Relaxed structures: SrHfCu2Sb4

Hydrostatic pressure was applied to SrHfCu2Sb4. The atoms and the lattice relaxed at each pressure.

SrHfCu2Sb4 (P4mm), relaxed in PW91 (VASP):
{"group": "P4mm", "cell": {"a": 4.307, "c": 10.2}, "sites": [["Cu", "2c", 0, 0.5, 0.5183], ["Hf", "1b", 0.5, 0.5, 0.7449], ["Sb", "1a", 0, 0, 0.6748], ["Sb", "1b", 0.5, 0.5, 0.3679], ["Sb", "2c", 0, 0.5, 0.9672], ["Sr", "1a", 0, 0, 0.2413]]}

SrHfCu2Sb4 (P4mm), at 2 GPa, relaxed in PBE (GPAW):
{"group": "P4mm", "cell": {"a": 4.268, "c": 10.014}, "sites": [["Cu", "2c", 0, 0.5, 0.5172], ["Hf", "1b", 0.5, 0.5, 0.7443], ["Sb", "1a", 0, 0, 0.6762], ["Sb", "1b", 0.5, 0.5, 0.3646], ["Sb", "2c", 0, 0.5, 0.9695], ["Sr", "1a", 0, 0, 0.2415]]}

SrHfCu2Sb4 (P4mm), at 2 GPa, relaxed in PW91 (VASP):
{"group": "P4mm", "cell": {"a": 4.278, "c": 10.013}, "sites": [["Cu", "2c", 0, 0.5, 0.5169], ["Hf", "1b", 0.5, 0.5, 0.7446], ["Sb", "1a", 0, 0, 0.6757], ["Sb", "1b", 0.5, 0.5, 0.3642], ["Sb", "2c", 0, 0.5, 0.97], ["Sr", "1a", 0, 0, 0.2418]]}

SrHfCu2Sb4 (P4mm), at 4 GPa, relaxed in PBE (GPAW):
{"group": "P4mm", "cell": {"a": 4.244, "c": 9.851}, "sites": [["Cu", "2c", 0, 0.5, 0.516], ["Hf", "1b", 0.5, 0.5, 0.7439], ["Sb", "1a", 0, 0, 0.677], ["Sb", "1b", 0.5, 0.5, 0.3613], ["Sb", "2c", 0, 0.5, 0.9718], ["Sr", "1a", 0, 0, 0.2421]]}

SrHfCu2Sb4 (P4mm), at 4 GPa, relaxed in PW91 (VASP):
{"group": "P4mm", "cell": {"a": 4.255, "c": 9.844}, "sites": [["Cu", "2c", 0, 0.5, 0.5157], ["Hf", "1b", 0.5, 0.5, 0.7442], ["Sb", "1a", 0, 0, 0.6764], ["Sb", "1b", 0.5, 0.5, 0.3608], ["Sb", "2c", 0, 0.5, 0.9724], ["Sr", "1a", 0, 0, 0.2425]]}

SrHfCu2Sb4 (P4mm), at 6 GPa, relaxed in PBE (GPAW):
{"group": "P4mm", "cell": {"a": 4.223, "c": 9.705}, "sites": [["Cu", "2c", 0, 0.5, 0.515], ["Hf", "1b", 0.5, 0.5, 0.7436], ["Sb", "1a", 0, 0, 0.6776], ["Sb", "1b", 0.5, 0.5, 0.3583], ["Sb", "2c", 0, 0.5, 0.9738], ["Sr", "1a", 0, 0, 0.2429]]}

SrHfCu2Sb4 (P4mm), at 6 GPa, relaxed in PW91 (VASP):
{"group": "P4mm", "cell": {"a": 4.233, "c": 9.697}, "sites": [["Cu", "2c", 0, 0.5, 0.5146], ["Hf", "1b", 0.5, 0.5, 0.7438], ["Sb", "1a", 0, 0, 0.6771], ["Sb", "1b", 0.5, 0.5, 0.3578], ["Sb", "2c", 0, 0.5, 0.9744], ["Sr", "1a", 0, 0, 0.2433]]}
